Relaxed structures: Ru4Zn2GaGe

In Ru4Zn2GaGe, one Ge atom in 4 was replaced by Al or Si. All runs used one cell of 32 atoms, in which the atoms and the lattice relaxed.

Al substituting for Ge in Ru4Zn2GaGe (P4/mmm), 1 in 4, relaxed in r2SCAN:
{"group": "I4/mmm", "cell": {"a": 8.459, "c": 11.967}, "sites": [["Al", "2b", 0, 0, 0.5], ["Ga", "8f", 0.25, 0.25, 0.25], ["Ge", "2a", 0, 0, 0], ["Ge", "4c", 0, 0.5, 0], ["Ru", "16n", 0, 0.2484, 0.1223], ["Ru", "16n", 0, 0.2539, 0.3752], ["Zn", "4d", 0, 0.5, 0.25], ["Zn", "4e", 0, 0, 0.2537], ["Zn", "8h", 0.2466, 0.2466, 0.5]]}

Al substituting for Ge in Ru4Zn2GaGe (P4/mmm), 1 in 4, relaxed in PBEsol:
{"group": "I4/mmm", "cell": {"a": 8.43, "c": 11.925}, "sites": [["Al", "2a", 0, 0, 0], ["Ga", "8f", 0.25, 0.25, 0.25], ["Ge", "2b", 0, 0, 0.5], ["Ge", "4c", 0, 0.5, 0], ["Ru", "16n", 0, 0.2485, 0.3776], ["Ru", "16n", 0, 0.2538, 0.1248], ["Zn", "4d", 0, 0.5, 0.25], ["Zn", "4e", 0, 0, 0.2465], ["Zn", "8h", 0.2468, 0.2468, 0]]}

Si substituting for Ge in Ru4Zn2GaGe (P4/mmm), 1 in 4, relaxed in r2SCAN:
{"group": "I4/mmm", "cell": {"a": 8.44, "c": 11.952}, "sites": [["Ga", "8f", 0.25, 0.25, 0.25], ["Ge", "2b", 0, 0, 0.5], ["Ge", "4c", 0, 0.5, 0], ["Ru", "16n", 0, 0.2461, 0.1213], ["Ru", "16n", 0, 0.2507, 0.3769], ["Si", "2a", 0, 0, 0], ["Zn", "4d", 0, 0.5, 0.25], ["Zn", "4e", 0, 0, 0.2505], ["Zn", "8h", 0.2498, 0.2498, 0.5]]}

Si substituting for Ge in Ru4Zn2GaGe (P4/mmm), 1 in 4, relaxed in PBEsol:
{"group": "I4/mmm", "cell": {"a": 8.412, "c": 11.911}, "sites": [["Ga", "8f", 0.25, 0.25, 0.25], ["Ge", "2a", 0, 0, 0], ["Ge", "4c", 0, 0.5, 0], ["Ru", "16n", 0, 0.2462, 0.3786], ["Ru", "16n", 0, 0.2506, 0.1231], ["Si", "2b", 0, 0, 0.5], ["Zn", "4d", 0, 0.5, 0.25], ["Zn", "4e", 0, 0, 0.2495], ["Zn", "8h", 0.2497, 0.2497, 0]]}
